Relaxed structures: C12H8AuN5O3

In C12H8AuN5O3, every H atom was replaced by F or Cl. Each began in the structure of C12H8AuN5O3, and the atoms and the lattice relaxed within its symmetry.

C12H8AuN5O3 (C2), relaxed in rVV10:
{"group": "C2", "cell": {"a": 26.257, "b": 6.992, "c": 3.59, "beta": 94.4}, "sites": [["Au", "2b", 0, 0.5971, 0.5], ["C", "4c", 0.1025, 0.431, 0.4043], ["C", "4c", 0.1053, 0.745, 0.6371], ["C", "4c", 0.1557, 0.4225, 0.4136], ["C", "4c", 0.1589, 0.7428, 0.6561], ["C", "4c", 0.1847, 0.5793, 0.5413], ["C", "4c", 0.1859, 0.9075, 0.7993], ["H", "4c", 0.0779, 0.3128, 0.3053], ["H", "4c", 0.0837, 0.8677, 0.7263], ["H", "4c", 0.1739, 0.2933, 0.32], ["H", "4c", 0.2262, 0.5766, 0.5558], ["N", "2a", 0, 0.084, 0], ["N", "4c", 0.0781, 0.5908, 0.5136], ["N", "4c", 0.2074, 0.0423, 0.9205], ["O", "2a", 0, 0.2661, 0], ["O", "4c", 0.0403, 0.994, 0.1178]]}
